Relaxed structures: KEuPd5Cu5

Biaxial strain was applied to KEuPd5Cu5 in the (001) plane. Positive strain is tensile. Indices refer to the conventional cell of the ordered crystal (Cmm2). On the hexagonal axes of the simpler crystal in which Cu and Pd aren't told apart, (001) is of the type {0001}. The atoms and the rest of the lattice relaxed, so that the only stress is the imposed one.

KEuPd5Cu5 (Cmm2), +0.75% biaxial strain in the (001) plane, spin-polarized, relaxed in PBEsol:
{"group": "Cmm2", "cell": {"a": 5.457, "b": 9.121, "c": 8.036}, "sites": [["Cu", "2b", 0, 0.5, 0.245], ["Cu", "4e", 0, 0.3309, 0.0028], ["Cu", "4e", 0, 0.3463, 0.4955], ["Eu", "2a", 0, 0, 0.5077], ["K", "2a", 0, 0, 0.0013], ["Pd", "2b", 0, 0.5, 0.7535], ["Pd", "4c", 0.25, 0.25, 0.2552], ["Pd", "4c", 0.25, 0.25, 0.7427]]}
